Relaxed structures: Zn2SSe

One point defect at a time was put into Zn2SSe: Zn vacancy (site 2 of 6); Se interstitial. The perfect cell has 24 atoms. Its lattice was held, and the atoms relaxed.

Zn2SSe (Cm), relaxed in PBEsol (GPAW):
{"group": "Cm", "cell": {"a": 20.183, "b": 3.884, "c": 6.725, "beta": 109.43}, "sites": [["S", "2a", 0.2088, 0.5, 0.377], ["S", "2a", 0.2091, 0, 0.8741], ["S", "2a", 0.3724, 0.5, 0.8733], ["Se", "2a", 0.0433, 0, 0.3737], ["Se", "2a", 0.0434, 0.5, 0.8797], ["Se", "2a", 0.373, 0, 0.3723], ["Zn", "2a", 0, 0.5, 0.5014], ["Zn", "2a", 0.1708, 0, 0.5032], ["Zn", "2a", 0.1721, 0.5, 0.0063], ["Zn", "2a", 0.3305, 0.5, 0.507], ["Zn", "2a", 0.3313, 0, 0.9886], ["Zn", "2a", 0.4945, 0.5, 0.9933]]}

A neutral Zn vacancy (site 2 of 6) in Zn2SSe (Cm), 24-atom cell, spin-polarized, relaxed in PBEsol (GPAW):
23
Lattice="-2.2399 3.8844 6.3407 2.2399 3.8844 -6.3407 -10.0917 1.9422 -0.0042" pbc="T T T"
S -5.567 5.823 -5.539
Zn -2.291 3.885 -3.183
Zn -5.575 5.904 -3.196
Zn 1.081 1.946 -3.124
Se -6.695 3.883 -2.375
Se 0.028 4.013 -2.418
S -3.379 5.834 -2.394
Se -6.897 7.771 -2.431
Zn -3.399 1.939 -0.02
Zn -10.005 1.984 0.011
Zn -10.007 5.784 0.009
Zn -3.46 5.831 -0.037
Zn -6.713 7.769 -0.014
Zn -6.718 3.883 0.07
S -4.496 3.88 0.799
S -7.806 5.83 0.803
Se -1.133 5.828 0.776
S -4.511 7.774 0.789
Se -1.136 1.943 0.904
Zn -4.502 3.881 3.166
Zn -7.8 5.747 3.151
Se -2.191 3.754 3.924
S -5.598 5.817 3.954

A neutral Se interstitial in Zn2SSe (Cm), 24-atom cell, relaxed in PBEsol (GPAW):
25
Lattice="-2.2399 3.8844 6.3407 2.2399 3.8844 -6.3407 -10.0917 1.9422 -0.0042" pbc="T T T"
S -4.648 5.632 -5.128
Zn -2.331 3.857 -3.204
Zn -5.48 5.89 -3.061
Zn 1.05 5.873 -3.058
Se -6.699 3.949 -2.545
Se -0.057 3.875 -2.348
S -3.287 5.803 -2.318
Se -6.716 7.771 -2.325
Se -8.398 2.137 -0.392
Zn -3.598 1.959 -0.05
Zn -6.765 4.013 -0.141
Zn -3.365 5.711 -0.014
Zn -9.976 5.761 0.023
Zn -0.6 7.82 0.021
Zn -6.503 7.522 0.111
S -4.605 3.924 0.692
Se -1.15 5.7 0.828
S -7.826 5.791 0.824
S -4.304 7.654 0.803
Se -1.354 2.094 0.871
Zn -4.758 3.883 3.007
Zn -7.807 5.829 3.142
Zn -1.181 5.808 3.209
Se -2.521 3.917 3.878
S -5.661 5.828 3.944
